Relaxed structures: Y2Tl2SSe3

One point defect at a time was put into Y2Tl2SSe3: S vacancy; Y vacancy (next to 6 Se). The perfect cell has 32 atoms. Its lattice was held, and the atoms relaxed.

Y2Tl2SSe3 (P3m1), relaxed in PBEsol (GPAW):
{"group": "P3m1", "cell": {"a": 4.051, "c": 15.164}, "sites": [["S", "1c", "2/3", "1/3", 0.1463], ["Se", "1b", "1/3", "2/3", 0.3473], ["Se", "1b", "1/3", "2/3", 0.6425], ["Se", "1c", "2/3", "1/3", 0.8547], ["Tl", "1b", "1/3", "2/3", 0.0002], ["Tl", "1c", "2/3", "1/3", 0.4928], ["Y", "1a", 0, 0, 0.2397], ["Y", "1a", 0, 0, 0.7478]]}

A neutral S vacancy in Y2Tl2SSe3 (P3m1), 32-atom cell, relaxed in r2SCAN (VASP):
{"group": "P3m1", "cell": {"a": 8.241, "c": 15.436}, "sites": [["S", "3d", 0.001, 0.5005, 0.148], ["Se", "1a", 0, 0, 0.8492], ["Se", "1b", "1/3", "2/3", 0.3442], ["Se", "1b", "1/3", "2/3", 0.6412], ["Se", "3d", 0.0009, 0.5005, 0.8504], ["Se", "3d", 0.3283, 0.1642, 0.3408], ["Se", "3d", 0.3346, 0.1673, 0.6425], ["Tl", "1a", 0, 0, 0.4925], ["Tl", "1b", "1/3", "2/3", 0.9891], ["Tl", "3d", 0.3251, 0.1626, 0.0111], ["Tl", "3d", 0.5019, 0.0039, 0.4976], ["Y", "1c", "2/3", "1/3", 0.238], ["Y", "1c", "2/3", "1/3", 0.7486], ["Y", "3d", 0.1666, 0.3332, 0.7474], ["Y", "3d", 0.1713, 0.3425, 0.2409]]}

A neutral S vacancy in Y2Tl2SSe3 (P3m1), 32-atom cell, relaxed in PBEsol (GPAW):
{"group": "P3m1", "cell": {"a": 8.102, "c": 15.164}, "sites": [["S", "3d", 0.0013, 0.5007, 0.1462], ["Se", "1a", 0, 0, 0.8518], ["Se", "1b", "1/3", "2/3", 0.3452], ["Se", "1b", "1/3", "2/3", 0.6396], ["Se", "3d", 0.3288, 0.1644, 0.3432], ["Se", "3d", 0.3341, 0.1671, 0.6405], ["Se", "3d", 0.5001, 0.0002, 0.8532], ["Tl", "1a", 0, 0, 0.4932], ["Tl", "1b", "1/3", "2/3", 0.991], ["Tl", "3d", 0.3268, 0.1634, 0.0101], ["Tl", "3d", 0.5018, 0.0035, 0.4964], ["Y", "1c", "2/3", "1/3", 0.2371], ["Y", "1c", "2/3", "1/3", 0.7481], ["Y", "3d", 0.1667, 0.3335, 0.7477], ["Y", "3d", 0.1709, 0.3418, 0.2404]]}

A neutral Y vacancy (next to 6 Se) in Y2Tl2SSe3 (P3m1), 32-atom cell, spin-polarized, relaxed in r2SCAN (VASP):
{"group": "P3m1", "cell": {"a": 8.241, "c": 15.436}, "sites": [["S", "1b", "1/3", "2/3", 0.1481], ["S", "3d", 0.331, 0.1655, 0.1502], ["Se", "1b", "1/3", "2/3", 0.8517], ["Se", "1c", "2/3", "1/3", 0.3455], ["Se", "1c", "2/3", "1/3", 0.6445], ["Se", "3d", 0.1668, 0.3336, 0.6414], ["Se", "3d", 0.1691, 0.3382, 0.3477], ["Se", "3d", 0.3307, 0.1654, 0.8519], ["Tl", "1b", "1/3", "2/3", 0.5479], ["Tl", "1c", "2/3", "1/3", 0.9447], ["Tl", "3d", 0.1651, 0.3301, 0.0031], ["Tl", "3d", 0.3323, 0.1661, 0.489], ["Y", "1a", 0, 0, 0.2438], ["Y", "3d", 0.0001, 0.5001, 0.7469], ["Y", "3d", 0.5002, 0.0003, 0.2402]]}

A neutral Y vacancy (next to 6 Se) in Y2Tl2SSe3 (P3m1), 32-atom cell, spin-polarized, relaxed in PBEsol (GPAW):
{"group": "P3m1", "cell": {"a": 8.102, "c": 15.164}, "sites": [["S", "1c", "2/3", "1/3", 0.1462], ["S", "3d", 0.1684, 0.3367, 0.1488], ["Se", "1a", 0, 0, 0.3475], ["Se", "1a", 0, 0, 0.6413], ["Se", "1c", "2/3", "1/3", 0.8546], ["Se", "3d", 0.0034, 0.5017, 0.6405], ["Se", "3d", 0.17, 0.34, 0.8519], ["Se", "3d", 0.5033, 0.0066, 0.3502], ["Tl", "1a", 0, 0, 0.9494], ["Tl", "1c", "2/3", "1/3", 0.5436], ["Tl", "3d", 0.0047, 0.5023, 0.0011], ["Tl", "3d", 0.1674, 0.3348, 0.4909], ["Y", "1b", "1/3", "2/3", 0.2446], ["Y", "3d", 0.333, 0.1665, 0.2396], ["Y", "3d", 0.3331, 0.1666, 0.7471]]}
